IrRh2Fe3Co2 (Fmmm)

This crystal was built from IrRh2Ni5 (I4/mmm) by replacing 40% of the Ni by Co in an ordered pattern, then replacing Ni by Fe.

Method
VASP relaxed the cell in PBEsol, with PBE PAW potentials (Fe, Co, Rh_pv, Ir), a 500 eV cutoff, Gaussian smearing of 0.1 eV. A copy was also relaxed with the machine-learned potential MACE-MPA-0.

Computing times, on virtual CPUs of a shared Intel Xeon server
Method | k-points | One run
PBEsol (VASP) | 10×10×10 | not given
MACE-MPA-0 | n/a | under 1 s on 1 CPU
PBEsol+DMFT (w2dynamics) | 8×8×8 | 11 min on 16 CPUs
One run is the wall time to compute the 8-atom cell from scratch, at fixed geometry with those k-points, plus any analysis of its bands, orbitals and charges, which differs between methods. DMFT's k-points and times are for primitive cells, which can have fewer atoms, and one run covers its bands and all the iterations of its loop.

The density of states is a broadened average over interpolated bands, and can be 20% or more from the value at the Fermi level itself. Bulk IrRh2Fe3Co2 was computed with parallel spins. At its relaxed geometry under PBEsol, one antiparallel start ends within 15 meV per magnetic atom, so the true order is left open.

Structure
The crystal is orthorhombic (Fmmm). Its primitive cell in POSCAR format:
IrRh2Fe3Co2
1.0
-2.5978 2.5978 3.5789
2.5978 -2.5978 3.5789
2.5825 2.5825 -3.5789
Fe Co Rh Ir
3 2 2 1
Direct
0 0 0
0.5 0 0
0 0.5 0
0.5 0.5 0.5
0 0 0.5
0.5 0 0.5
0 0.5 0.5
0.5 0.5 0

Properties
Property | Method and value
Formation energy (eV/atom) | PBEsol gives 0.026, MACE-MPA-0 gives 0.014
Spin moment per atom (μB) | PBEsol gives 1.28
Volume per atom (Å³) | PBEsol gives 12.01, MACE-MPA-0 gives 12.91
Bulk modulus (GPa) | MACE-MPA-0 gives 185
Density of states at E_F (states/eV per atom) | PBEsol gives 1.35

It has no band gap in PBEsol, and the states at the Fermi level are mainly Co d, Fe d and Rh d. Dynamical mean-field theory (PBEsol+DMFT in w2dynamics; U = 7.3 eV and J = 0.88 eV on Co d; U = 6.6 eV and J = 0.82 eV on Fe d; U = 4.5 eV and J = 0.67 eV on Rh d) describes the paramagnet at 600 K. Such results depend on U and J. The paramagnet is a metal whose carriers scatter off the localised d electrons of Fe, so no mass enhancement is given. It has unscreened d moments of up to 2.1 μB.

Stability
At 0 K, MACE-MPA-0 finds no imaginary vibration in a supercell of 64 atoms. In PBEsol it is unstable against its elements.